Trigonal VCo3Si4 from first principles

This crystal was built from RuCo3Si4 (R3; itself made from CoSi by substitution) by replacing Ru by V.

How was it computed?
VASP relaxed the cell in PBEsol, with PBE PAW potentials (Si, V_sv, Co), a 500 eV cutoff, Gaussian smearing of 0.1 eV. A copy was also relaxed with the machine-learned potential SevenNet-l3i5.

Computing times, on virtual CPUs of a shared server
Method | k-points | One run
PBEsol (VASP) | 8×8×8 | 2.9 min on 1 CPU
SevenNet-l3i5 | n/a | under 1 s on 1 CPU
One run is the wall time to compute the 8-atom cell from scratch, at fixed geometry with those k-points, plus any analysis of its bands, orbitals and charges, which differs between methods.

The density of states is a broadened average over interpolated bands, and can be 20% or more from the value at the Fermi level itself. The properties listed below are for a state with no moment on Co.

Where are the atoms?
The crystal is trigonal (R3). Its primitive cell in extended XYZ format, in Å:
8
Lattice="1.8191 2.6215 -3.1507 -3.6381 2.6215 0 1.8191 2.6215 3.1507" pbc="T T T"
Si -2.208 3.511 -0.588
Si 0 5.209 0
Si 0.595 3.511 2.206
Si 1.613 3.511 -1.618
Co 2.217 4.291 0.69
Co -0.511 4.291 -2.265
Co -1.706 4.291 1.575
V 0 2.841 0

What is known of its stability?
At 0 K, SevenNet-l3i5 finds no imaginary vibration in a supercell of 64 atoms.

What does the calculation predict?
Property | PBEsol | SevenNet-l3i5
Formation energy (eV/atom) | −0.562 | −0.536
Volume per atom (Å³) | 11.27 | 11.66
Bulk modulus (GPa) | n/a | 195
Density of states at E_F (states/eV per atom) | 0.91 | n/a

It has no band gap in PBEsol, and the states at the Fermi level are mainly Co d and V d.